Relaxed structures: YIn3

Films of YIn3 with (111) faces were cut to different thicknesses. Each has the bulk's composition, and bare surfaces. The in-plane lattice was held at the bulk's, and all atoms relaxed.

The (111) surface of YIn3 (Pm-3m), 5.3 Å film, relaxed in r2SCAN (VASP):
8
Lattice="6.5326 0 0 -3.2663 5.6574 0 0 0 15.6364" pbc="T T F"
In 0 1.739 6.367
In -1.76 4.788 6.367
In 1.76 4.788 6.367
Y 3.266 1.886 6.901
Y 0 3.772 8.736
In 1.506 0.869 9.269
In 5.027 0.869 9.269
In 3.266 3.919 9.269

The (111) surface of YIn3 (Pm-3m), 7.9 Å film, relaxed in r2SCAN (VASP):
12
Lattice="6.5326 0 0 -3.2663 5.6574 0 0 0 18.2728" pbc="T T F"
In 0 1.841 6.334
In -1.672 4.737 6.334
In 1.672 4.737 6.334
Y 3.266 1.886 6.577
In 1.633 0.943 9.136
In 4.899 0.943 9.136
Y 0 3.772 9.136
In 3.266 3.772 9.136
Y 0 0 11.696
In 3.266 0.045 11.939
In 1.672 2.806 11.939
In 4.861 2.806 11.939

The (111) surface of YIn3 (Pm-3m), 10.5 Å film, relaxed in r2SCAN (VASP):
16
Lattice="6.5326 0 0 -3.2663 5.6574 0 0 0 20.9092" pbc="T T F"
In 0 1.86 6.286
In -1.655 4.727 6.286
In 1.655 4.727 6.286
Y 3.266 1.886 6.547
In 1.609 0.929 9.08
In 4.924 0.929 9.08
In 3.266 3.8 9.08
Y 0 3.772 9.181
Y 0 0 11.728
In -1.609 2.843 11.83
In 1.609 2.843 11.83
In 0 5.629 11.83
Y 3.266 1.886 14.362
In 0 1.911 14.623
In -1.611 4.702 14.623
In 1.611 4.702 14.623
